Relaxed structures: AlSiGeTaO8

Biaxial strain was applied to AlSiGeTaO8 in the (001) plane. Positive strain is tensile. Indices refer to the conventional cell of the ordered crystal (I-4m2). The atoms and the rest of the lattice relaxed, so that the only stress is the imposed one.

AlSiGeTaO8 (I-4m2), unstable to distortion according to a learned potential, relaxed in r2SCAN (VASP):
{"group": "I-4m2", "cell": {"a": 6.256, "c": 6.168}, "sites": [["Al", "2d", 0, 0.5, 0.75], ["Ge", "2b", 0, 0, 0.5], ["O", "8i", 0, 0.2003, 0.6997], ["O", "8i", 0, 0.3069, 0.077], ["Si", "2c", 0, 0.5, 0.25], ["Ta", "2a", 0, 0, 0]]}

AlSiGeTaO8 (I-4m2), -0.5% biaxial strain in the (001) plane, relaxed in r2SCAN (VASP):
{"group": "I-4m2", "cell": {"a": 6.225, "c": 6.192}, "sites": [["Al", "2d", 0, 0.5, 0.75], ["Ge", "2b", 0, 0, 0.5], ["O", "8i", 0, 0.2007, 0.6993], ["O", "8i", 0, 0.3068, 0.0772], ["Si", "2c", 0, 0.5, 0.25], ["Ta", "2a", 0, 0, 0]]}

AlSiGeTaO8 (I-4m2), -0.5% biaxial strain in the (001) plane, relaxed in LDA (VASP):
{"group": "I-4m2", "cell": {"a": 6.197, "c": 6.14}, "sites": [["Al", "2d", 0, 0.5, 0.75], ["Ge", "2b", 0, 0, 0.5], ["O", "8i", 0, 0.1993, 0.702], ["O", "8i", 0, 0.3076, 0.0739], ["Si", "2c", 0, 0.5, 0.25], ["Ta", "2a", 0, 0, 0]]}

AlSiGeTaO8 (I-4m2), +0.5% biaxial strain in the (001) plane, relaxed in r2SCAN (VASP):
{"group": "I-4m2", "cell": {"a": 6.287, "c": 6.146}, "sites": [["Al", "2d", 0, 0.5, 0.75], ["Ge", "2b", 0, 0, 0.5], ["O", "8i", 0, 0.1999, 0.7], ["O", "8i", 0, 0.3069, 0.0769], ["Si", "2c", 0, 0.5, 0.25], ["Ta", "2a", 0, 0, 0]]}

AlSiGeTaO8 (I-4m2), +0.5% biaxial strain in the (001) plane, relaxed in LDA (VASP):
{"group": "I-4m2", "cell": {"a": 6.259, "c": 6.097}, "sites": [["Al", "2d", 0, 0.5, 0.75], ["Ge", "2b", 0, 0, 0.5], ["O", "8i", 0, 0.1987, 0.7025], ["O", "8i", 0, 0.3076, 0.0737], ["Si", "2c", 0, 0.5, 0.25], ["Ta", "2a", 0, 0, 0]]}

AlSiGeTaO8 (I-4m2), +1% biaxial strain in the (001) plane, relaxed in r2SCAN (VASP):
{"group": "I-4m2", "cell": {"a": 6.319, "c": 6.125}, "sites": [["Al", "2d", 0, 0.5, 0.75], ["Ge", "2b", 0, 0, 0.5], ["O", "8i", 0, 0.1995, 0.7003], ["O", "8i", 0, 0.307, 0.0767], ["Si", "2c", 0, 0.5, 0.25], ["Ta", "2a", 0, 0, 0]]}

AlSiGeTaO8 (I-4m2), +1% biaxial strain in the (001) plane, relaxed in LDA (VASP):
{"group": "I-4m2", "cell": {"a": 6.29, "c": 6.077}, "sites": [["Al", "2d", 0, 0.5, 0.75], ["Ge", "2b", 0, 0, 0.5], ["O", "8i", 0, 0.1983, 0.7027], ["O", "8i", 0, 0.3076, 0.0736], ["Si", "2c", 0, 0.5, 0.25], ["Ta", "2a", 0, 0, 0]]}

AlSiGeTaO8 (I-4m2), +1% biaxial strain in the (001) plane, other dimensions held, relaxed in r2SCAN (VASP):
{"group": "I-4m2", "cell": {"a": 6.319, "c": 6.169}, "sites": [["Al", "2d", 0, 0.5, 0.75], ["Ge", "2b", 0, 0, 0.5], ["O", "8i", 0, 0.1995, 0.7001], ["O", "8i", 0, 0.3068, 0.0773], ["Si", "2c", 0, 0.5, 0.25], ["Ta", "2a", 0, 0, 0]]}

AlSiGeTaO8 (I-4m2), +1% biaxial strain in the (001) plane, other dimensions held, relaxed in LDA (VASP):
{"group": "I-4m2", "cell": {"a": 6.29, "c": 6.118}, "sites": [["Al", "2d", 0, 0.5, 0.75], ["Ge", "2b", 0, 0, 0.5], ["O", "8i", 0, 0.1982, 0.7027], ["O", "8i", 0, 0.3075, 0.0741], ["Si", "2c", 0, 0.5, 0.25], ["Ta", "2a", 0, 0, 0]]}
